Crystal record: Pd2Se3S (Pc)

The starting structure is that of PdSe2 (Pbca), with 1/4 of the Se replaced by S in one ordered arrangement.

Structure relaxed by rev-vdW-DF2 in the program VASP. Also run on that structure: r2SCAN (VASP).

Computing times, on virtual CPUs of a shared server
Method | k-points | One run
rev-vdW-DF2 (VASP) | 5×4×5 | 2.3 min on 12 CPUs
r2SCAN (VASP) | 5×4×5 | 3.1 min on 8 CPUs
One run is the wall time to compute the 12-atom cell from scratch, at fixed geometry with those k-points, plus any analysis of its bands, orbitals and charges, which differs between methods.

The density of states is a broadened average over interpolated bands, and can be 20% or more from the value at the Fermi level itself. The orbitals' densities at the program's own Fermi level add up to more than the rev-vdW-DF2 density of states. Two such values in three are over 10% too low, and some by half. The formation energy's elemental references include the S8 molecule.

The crystal is monoclinic (Pc). Its primitive cell in POSCAR format:
Pd2Se3S
1.0
5.8771 0 -0.0157
0 7.2671 0
-0.0153 0 5.7937
S Se Pd
2 6 4
Direct
0.3829 0.661 0.114
0.3829 0.339 0.614
0.1153 0.8523 0.6101
0.6142 0.1599 0.3916
0.8834 0.3581 0.8894
0.1153 0.1477 0.1101
0.6142 0.8401 0.8916
0.8834 0.6419 0.3894
0.0066 0.2562 0.5012
0.4975 0.2531 0.9937
0.4975 0.7469 0.4937
0.0066 0.7438 0.0012

Property | rev-vdW-DF2 | r2SCAN
Formation energy (eV/atom) | −0.279 | n/a
Volume per atom (Å³) | 20.62 | n/a
Density of states within 0.4 eV of E_F (states/eV per atom) | 0.25 | 0.21

It has no band gap in rev-vdW-DF2, and the states at the Fermi level are mainly Pd d and Se p.